Relaxed structures: MnFe3

The crystal structure of MnFe3 was changed from Cmmm to P-6m2 or P4/mmm. The composition was held, and the atoms and the lattice relaxed within each structure's symmetry.

MnFe3 (Cmmm), relaxed in LDA:
{"group": "Cmmm", "cell": {"a": 4.787, "b": 6.775, "c": 2.394}, "sites": [["Fe", "2d", 0, 0, 0.5], ["Fe", "4e", 0.25, 0.25, 0], ["Mn", "2c", 0, 0.5, 0.5]]}

MnFe3 (P-6m2), relaxed in LDA:
{"group": "P-6m2", "cell": {"a": 2.415, "c": 7.646}, "sites": [["Fe", "1f", "2/3", "1/3", 0.5], ["Fe", "2h", "1/3", "2/3", 0.2509], ["Mn", "1e", "2/3", "1/3", 0]]}

MnFe3 (P4/mmm), spin-polarized, relaxed in LDA:
{"group": "P4/mmm", "cell": {"a": 2.734, "c": 5.545}, "sites": [["Fe", "1c", 0.5, 0.5, 0], ["Fe", "2g", 0, 0, 0.2509], ["Mn", "1d", 0.5, 0.5, 0.5]]}
